Relaxed structures: InAlBi2

Shear strain was applied to InAlBi2 between [001] and [100]. The strain is the decrease of the right angle between them, in hundredths of a radian. Indices refer to the conventional cell of the ordered crystal (Pmmm). Only the atoms relaxed in the strained cells.

InAlBi2 (Pmmm), +1.8% shear strain between [001] and [100], relaxed in PBE (VASP):
{"group": "P2/m", "cell": {"a": 3.389, "b": 5.465, "c": 6.171, "beta": 91.03}, "sites": [["Al", "1d", 0.5, 0, 0], ["Bi", "1b", 0, 0.5, 0], ["Bi", "1g", 0.5, 0, 0.5], ["In", "1f", 0, 0.5, 0.5]]}

InAlBi2 (Pmmm), +3.6% shear strain between [001] and [100], relaxed in PBE (VASP):
{"group": "P2/m", "cell": {"a": 3.389, "b": 5.465, "c": 6.172, "beta": 92.06}, "sites": [["Al", "1d", 0.5, 0, 0], ["Bi", "1b", 0, 0.5, 0], ["Bi", "1g", 0.5, 0, 0.5], ["In", "1f", 0, 0.5, 0.5]]}

InAlBi2 (Pmmm), +5.4% shear strain between [001] and [100], relaxed in PBE (VASP):
{"group": "P2/m", "cell": {"a": 3.39, "b": 5.465, "c": 6.173, "beta": 93.09}, "sites": [["Al", "1d", 0.5, 0, 0], ["Bi", "1b", 0, 0.5, 0], ["Bi", "1g", 0.5, 0, 0.5], ["In", "1f", 0, 0.5, 0.5]]}
